Relaxed structures: NbW2Al6

In NbW2Al6, every W atom was replaced by Ti, Mo or Ta. Each began in the structure of NbW2Al6, and the atoms and the lattice relaxed within its symmetry.

NbTi2Al6 (C222), unstable to distortion according to a learned potential, relaxed in PBEsol (VASP):
{"group": "C222", "cell": {"a": 4.952, "b": 8.623, "c": 6.964}, "sites": [["Al", "4h", 0, 0.1743, 0.5], ["Al", "8l", 0.2319, 0.4102, 0.8331], ["Nb", "2c", 0, 0.5, 0.5], ["Ti", "4k", 0.25, 0.25, 0.1657]]}

NbMo2Al6 (C222), unstable to distortion according to a learned potential, relaxed in PBEsol (VASP):
{"group": "C222", "cell": {"a": 4.863, "b": 8.421, "c": 6.843}, "sites": [["Al", "4h", 0, 0.1692, 0.5], ["Al", "8l", 0.2459, 0.4115, 0.8408], ["Mo", "4k", 0.25, 0.25, 0.1745], ["Nb", "2c", 0, 0.5, 0.5]]}

NbTa2Al6 (C222), unstable to distortion according to a learned potential, relaxed in r2SCAN (VASP):
{"group": "C222", "cell": {"a": 4.965, "b": 8.694, "c": 6.937}, "sites": [["Al", "4h", 0, 0.1741, 0.5], ["Al", "8l", 0.2428, 0.4147, 0.8316], ["Nb", "2c", 0, 0.5, 0.5], ["Ta", "4k", 0.25, 0.25, 0.1624]]}

NbTi2Al6 (C222), held on the lattice of NbW2Al6, relaxed in r2SCAN (VASP):
{"group": "C222", "cell": {"a": 4.883, "b": 8.456, "c": 6.821}, "sites": [["Al", "4h", 0, 0.1722, 0.5], ["Al", "8l", 0.2356, 0.4108, 0.8335], ["Nb", "2c", 0, 0.5, 0.5], ["Ti", "4k", 0.25, 0.25, 0.1664]]}

NbTi2Al6 (C222), held on the lattice of NbW2Al6, relaxed in PBEsol (VASP):
{"group": "C222", "cell": {"a": 4.869, "b": 8.441, "c": 6.82}, "sites": [["Al", "4h", 0, 0.1728, 0.5], ["Al", "8l", 0.235, 0.4108, 0.8342], ["Nb", "2c", 0, 0.5, 0.5], ["Ti", "4k", 0.25, 0.25, 0.1668]]}
